Relaxed structures: Ba2ScRuO6

In Ba2ScRuO6, every Ba atom was replaced by Ca or Sr. Each began in the structure of Ba2ScRuO6, and the atoms and the lattice relaxed within its symmetry.

Ba2ScRuO6 (Fm-3m), spin-polarized, not the ground state, relaxed in LDA (VASP) (doubtful):
{"group": "Fm-3m", "cell": {"a": 8.006}, "sites": [["Ba", "8c", 0.25, 0.25, 0.25], ["O", "24e", 0, 0, 0.2581], ["Ru", "4b", 0, 0, 0.5], ["Sc", "4a", 0, 0, 0]]}

Ba2ScRuO6 (Fm-3m), spin-polarized, not the ground state, relaxed in mBEEF (VASP):
{"group": "Fm-3m", "cell": {"a": 8.178}, "sites": [["Ba", "8c", 0.25, 0.25, 0.25], ["O", "24e", 0, 0, 0.2597], ["Ru", "4b", 0, 0, 0.5], ["Sc", "4a", 0, 0, 0]]}

Ba2ScRuO6 (Fm-3m), spin-polarized, not the ground state, relaxed in rSCAN (VASP):
{"group": "Fm-3m", "cell": {"a": 8.138}, "sites": [["Ba", "8c", 0.25, 0.25, 0.25], ["O", "24e", 0, 0, 0.2587], ["Ru", "4b", 0, 0, 0.5], ["Sc", "4a", 0, 0, 0]]}

Ba2ScRuO6 (Fm-3m), spin-polarized, not the ground state, relaxed in HSEsol (our DFT code):
{"group": "Fm-3m", "cell": {"a": 8.041}, "sites": [["Ba", "8c", 0.25, 0.25, 0.25], ["O", "24e", 0, 0, 0.2594], ["Ru", "4b", 0, 0, 0.5], ["Sc", "4a", 0, 0, 0]]}

Ca2ScRuO6 (Fm-3m), spin-polarized, not the ground state, unstable to distortion according to a learned potential, relaxed in PBEsol (our DFT code) (doubtful):
{"group": "Fm-3m", "cell": {"a": 7.847}, "sites": [["Ca", "8c", 0.25, 0.25, 0.25], ["O", "24e", 0, 0, 0.2569], ["Ru", "4b", 0, 0, 0.5], ["Sc", "4a", 0, 0, 0]]}

Ca2ScRuO6 (Fm-3m), spin-polarized, not the ground state, unstable to distortion according to a learned potential, relaxed in r2SCAN (our DFT code):
{"group": "Fm-3m", "cell": {"a": 7.89}, "sites": [["Ca", "8c", 0.25, 0.25, 0.25], ["O", "24e", 0, 0, 0.2571], ["Ru", "4b", 0, 0, 0.5], ["Sc", "4a", 0, 0, 0]]}

Ca2ScRuO6 (Fm-3m), spin-polarized, not the ground state, unstable to distortion according to a learned potential, relaxed in LDA (VASP) (doubtful):
{"group": "Fm-3m", "cell": {"a": 7.773}, "sites": [["Ca", "8c", 0.25, 0.25, 0.25], ["O", "24e", 0, 0, 0.2569], ["Ru", "4b", 0, 0, 0.5], ["Sc", "4a", 0, 0, 0]]}

Ca2ScRuO6 (Fm-3m), spin-polarized, not the ground state, unstable to distortion according to a learned potential, relaxed in mBEEF (VASP):
{"group": "Fm-3m", "cell": {"a": 7.919}, "sites": [["Ca", "8c", 0.25, 0.25, 0.25], ["O", "24e", 0, 0, 0.2581], ["Ru", "4b", 0, 0, 0.5], ["Sc", "4a", 0, 0, 0]]}

Ca2ScRuO6 (Fm-3m), spin-polarized, not the ground state, unstable to distortion according to a learned potential, relaxed in rSCAN (VASP):
{"group": "Fm-3m", "cell": {"a": 7.889}, "sites": [["Ca", "8c", 0.25, 0.25, 0.25], ["O", "24e", 0, 0, 0.2572], ["Ru", "4b", 0, 0, 0.5], ["Sc", "4a", 0, 0, 0]]}

Ca2ScRuO6 (Fm-3m), spin-polarized, not the ground state, unstable to distortion according to a learned potential, relaxed in HSEsol (our DFT code):
{"group": "Fm-3m", "cell": {"a": 7.812}, "sites": [["Ca", "8c", 0.25, 0.25, 0.25], ["O", "24e", 0, 0, 0.2576], ["Ru", "4b", 0, 0, 0.5], ["Sc", "4a", 0, 0, 0]]}

Sr2ScRuO6 (Fm-3m), spin-polarized, not the ground state, unstable to distortion according to a learned potential, relaxed in r2SCAN (our DFT code):
{"group": "Fm-3m", "cell": {"a": 7.987}, "sites": [["O", "24e", 0, 0, 0.2576], ["Ru", "4b", 0, 0, 0.5], ["Sc", "4a", 0, 0, 0], ["Sr", "8c", 0.25, 0.25, 0.25]]}

Sr2ScRuO6 (Fm-3m), spin-polarized, not the ground state, unstable to distortion according to a learned potential, relaxed in LDA (VASP) (doubtful):
{"group": "Fm-3m", "cell": {"a": 7.866}, "sites": [["O", "24e", 0, 0, 0.2573], ["Ru", "4b", 0, 0, 0.5], ["Sc", "4a", 0, 0, 0], ["Sr", "8c", 0.25, 0.25, 0.25]]}

Sr2ScRuO6 (Fm-3m), spin-polarized, not the ground state, unstable to distortion according to a learned potential, relaxed in mBEEF (VASP):
{"group": "Fm-3m", "cell": {"a": 8.029}, "sites": [["O", "24e", 0, 0, 0.2587], ["Ru", "4b", 0, 0, 0.5], ["Sc", "4a", 0, 0, 0], ["Sr", "8c", 0.25, 0.25, 0.25]]}

Sr2ScRuO6 (Fm-3m), spin-polarized, not the ground state, unstable to distortion according to a learned potential, relaxed in rSCAN (VASP):
{"group": "Fm-3m", "cell": {"a": 7.988}, "sites": [["O", "24e", 0, 0, 0.2577], ["Ru", "4b", 0, 0, 0.5], ["Sc", "4a", 0, 0, 0], ["Sr", "8c", 0.25, 0.25, 0.25]]}

Sr2ScRuO6 (Fm-3m), spin-polarized, not the ground state, unstable to distortion according to a learned potential, relaxed in HSEsol (our DFT code):
{"group": "Fm-3m", "cell": {"a": 7.899}, "sites": [["O", "24e", 0, 0, 0.2582], ["Ru", "4b", 0, 0, 0.5], ["Sc", "4a", 0, 0, 0], ["Sr", "8c", 0.25, 0.25, 0.25]]}

Sr2ScRuO6 (Fm-3m), held on the lattice of Ba2ScRuO6, spin-polarized, relaxed in HSE06 (our DFT code):
{"group": "Fm-3m", "cell": {"a": 8.111}, "sites": [["O", "24e", 0, 0, 0.2595], ["Ru", "4b", 0, 0, 0.5], ["Sc", "4a", 0, 0, 0], ["Sr", "8c", 0.25, 0.25, 0.25]]}

Sr2ScRuO6 (Fm-3m), held on the lattice of Ba2ScRuO6, spin-polarized, relaxed in PBEsol (our DFT code):
{"group": "Fm-3m", "cell": {"a": 8.081}, "sites": [["O", "24e", 0, 0, 0.2582], ["Ru", "4b", 0, 0, 0.5], ["Sc", "4a", 0, 0, 0], ["Sr", "8c", 0.25, 0.25, 0.25]]}

Sr2ScRuO6 (Fm-3m), held on the lattice of Ba2ScRuO6, spin-polarized, relaxed in r2SCAN (our DFT code):
{"group": "Fm-3m", "cell": {"a": 8.142}, "sites": [["O", "24e", 0, 0, 0.2586], ["Ru", "4b", 0, 0, 0.5], ["Sc", "4a", 0, 0, 0], ["Sr", "8c", 0.25, 0.25, 0.25]]}

Sr2ScRuO6 (Fm-3m), held on the lattice of Ba2ScRuO6, spin-polarized, relaxed in LDA (VASP) (doubtful):
{"group": "Fm-3m", "cell": {"a": 8.006}, "sites": [["O", "24e", 0, 0, 0.2581], ["Ru", "4b", 0, 0, 0.5], ["Sc", "4a", 0, 0, 0], ["Sr", "8c", 0.25, 0.25, 0.25]]}

Sr2ScRuO6 (Fm-3m), held on the lattice of Ba2ScRuO6, spin-polarized, relaxed in mBEEF (VASP):
{"group": "Fm-3m", "cell": {"a": 8.178}, "sites": [["O", "24e", 0, 0, 0.2596], ["Ru", "4b", 0, 0, 0.5], ["Sc", "4a", 0, 0, 0], ["Sr", "8c", 0.25, 0.25, 0.25]]}

Sr2ScRuO6 (Fm-3m), held on the lattice of Ba2ScRuO6, spin-polarized, relaxed in rSCAN (VASP):
{"group": "Fm-3m", "cell": {"a": 8.138}, "sites": [["O", "24e", 0, 0, 0.2586], ["Ru", "4b", 0, 0, 0.5], ["Sc", "4a", 0, 0, 0], ["Sr", "8c", 0.25, 0.25, 0.25]]}

Sr2ScRuO6 (Fm-3m), held on the lattice of Ba2ScRuO6, spin-polarized, relaxed in HSEsol (our DFT code):
{"group": "Fm-3m", "cell": {"a": 8.042}, "sites": [["O", "24e", 0, 0, 0.2592], ["Ru", "4b", 0, 0, 0.5], ["Sc", "4a", 0, 0, 0], ["Sr", "8c", 0.25, 0.25, 0.25]]}
